Mg2SiSe4 (P-3m1)

This crystal was built from Mg2SiO4 (P-3m1) by replacing O by Se.

The geometry is from HSE06 (VASP, 520 eV cutoff) under symmetry constraints. Single-point runs followed with SCAN (GPAW). Values from r2SCAN (VASP) and the machine-learned potential MACE-MPA-0 follow a separate relaxation.

Computing times, on virtual CPUs of a shared Intel Xeon server
Method | k-points | One run
HSE06 (VASP) | 2×2×2 | not given
r2SCAN (VASP) | 4×4×4 | not given
SCAN (GPAW) | 4×4×4 | 5.3 min on 8 CPUs
TPSSh (VASP) | 2×2×2 | not given
MACE-MPA-0 | n/a | under 1 s on 1 CPU
One run is the wall time to compute the 14-atom cell from scratch, at fixed geometry with those k-points, plus any analysis of its bands, orbitals and charges, which differs between methods. Semilocal runs correct the energies, forces and stresses of HSE06 (VASP) for a coarse k-mesh, and a single run's time leaves them out.

Optical values are for the mean permittivity over polarisations, from direct transitions, broadened by 0.1 eV or more, and lack excitons, local fields and phonons. They have a k-mesh of their own (6×6×6), which can leave them a few per cent off. For HSE06 they come from its own bands, often on a coarser mesh. The onset of absorption is not the band gap. In tests on known crystals, it was typically 23% too low in PBEsol and 8% too low in r2SCAN, but 9% too high with the hybrid HSE06. In tests on transparent crystals, the index at 589 nm was typically 11% too high in PBEsol and 6% too high in r2SCAN, and 3 or 4% off with the hybrid HSE06. The HSE06 k-mesh is coarse, which can put its gap about 0.1 eV off.

The crystal is trigonal, P-3m1 (No. 164), with a = 7.754 Å, c = 6.264 Å. Its sites are Se 2d (2/3, 1/3, 0.266), 6i (0.1775, 0.3549, 0.244); Mg 1a (0, 0, 0), 3f (0, 1/2, 1/2); Si 2d (1/3, 2/3, 0.092). Mg has 6 Se at 2.68 to 2.83 Å; Si has 4 Se at 2.24 to 2.30 Å.

Property | Method and value
Band gap (eV) | HSE06 gives 2.24, r2SCAN gives 1.80, SCAN gives 1.80
Formation energy (eV/atom) | HSE06 gives −1.021, r2SCAN gives −1.051, MACE-MPA-0 gives −0.891
Volume per atom (Å³) | HSE06 gives 23.30, r2SCAN gives 23.31, MACE-MPA-0 gives 24.33
Onset of strong absorption (10 per μm), in eV | HSE06 gives 4.16, r2SCAN gives 3.66
Reflectance at 589 nm (%) | HSE06 gives 18.3, r2SCAN gives 20.1
Refractive index at 589 nm | HSE06 gives 2.49, r2SCAN gives 2.63

In HSE06 the gap is direct; the valence edge is mainly Se p; the conduction edge is mainly Si s, Se s and Mg s. SOGGA typically makes a semiconductor's gap 1.2 eV too narrow. SOGGA in the program VASP disagrees on the band gap, giving 1.21 eV. PBEsol in the program VASP disagrees on the band gap, giving 1.21 eV.

At 0 K, PBEsol in the program VASP finds no imaginary vibration at the zone centre.